Crystal record: HfCoSi2 (Pmma)

HfCoSi2 was built from TiPtSi2 (Pmc21; itself made from TiSi by substitution) by replacing Ti by Hf, then replacing Pt by Ni, then replacing Ni by Co.

Method
Structure relaxed by PBE in the program VASP. Relaxed separately: the machine-learned potential SevenNet-l3i5.

Computing times, on virtual CPUs of a shared server
Method | k-points | Work | Runs | Total CPU time
PBE (VASP) | 11×9×6 | 6 cells of 8 atoms, relaxed | 36 | 2.8 h
r2SCAN (VASP) | 11×9×6 | 6 cells of 8 atoms, fixed geometry | 6 | 2.2 h
SevenNet-l3i5 | n/a | 6 cells of 8 atoms, relaxed, some with phonons and elastic constants | 138 | 3.4 min
This crystal was computed as one of a series. A total includes any relaxation, mostly from another method's geometry, and further runs for band edges, spin states, other properties or references, whose cells and meshes can differ.

A machine-learned potential finds that this structure, once disturbed, distorts and gains at least 151 meV per atom. The density of states is a broadened average over interpolated bands, and can be 20% or more from the value at the Fermi level itself. The properties listed below are for a state with no moment on Co.

Structure
{"space_group": "Pmma (No. 51)", "abc_angstrom": [7.231, 3.477, 4.764], "angles": [90, 90, 90], "sites": [["Si", "2e", 0.25, 0, 0.6981], ["Si", "2f", 0.25, 0.5, 0.0625], ["Hf", "2d", 0, 0.5, 0.5], ["Co", "2a", 0, 0, 0]]}

Properties
Property | Method and value
Formation energy (eV/atom) | PBE gives −0.417, SevenNet-l3i5 gives −0.455
Volume per atom (Å³) | PBE gives 14.97, SevenNet-l3i5 gives 15.06
Bulk modulus (GPa) | SevenNet-l3i5 gives 149
Density of states at E_F (states/eV per atom) | PBE gives 0.75

It has no band gap in PBE, and the states at the Fermi level are mainly Co d and Hf d.

Stability
At 0 K, SevenNet-l3i5 finds it unstable, with imaginary vibration in a supercell of 32 atoms (down to 53i cm⁻¹).